Computed properties of WMo3STe7 (P3m1)

The starting structure is that of MoTe2 (P6_3/mmc), with 1/8 of the Te replaced by S and 1/4 of the Mo replaced by W in one ordered arrangement.

rev-vdW-DF2: plane-wave DFT (VASP), gave the structure

Computing times, on virtual CPUs of a shared server
Method | k-points | One run
rev-vdW-DF2 (VASP) | 9×9×1 | 2.7 min on 6 CPUs
One run is the wall time to compute the 12-atom cell from scratch, at fixed geometry with those k-points, plus any analysis of its bands, orbitals and charges, which differs between methods.

The formation energy's elemental references include the S8 molecule.

The crystal is trigonal (P3m1). Its primitive cell in extended XYZ format, in Å:
12
Lattice="1.7442 -3.021 0 1.7442 3.021 0 0 0 27.6837" pbc="T T T"
S 0 0 5.198
Mo 1.744 1.007 3.769
Mo 0 0 10.173
Mo 1.744 1.007 17.243
Te 1.744 1.007 8.34
Te 0 0 1.911
Te 1.744 1.007 12.004
Te 1.744 1.007 22.485
Te 0 0 15.407
Te 0 0 19.073
Te 1.744 1.007 26.169
W 0 0 24.329

Property | rev-vdW-DF2
Formation energy (eV/atom) | −0.274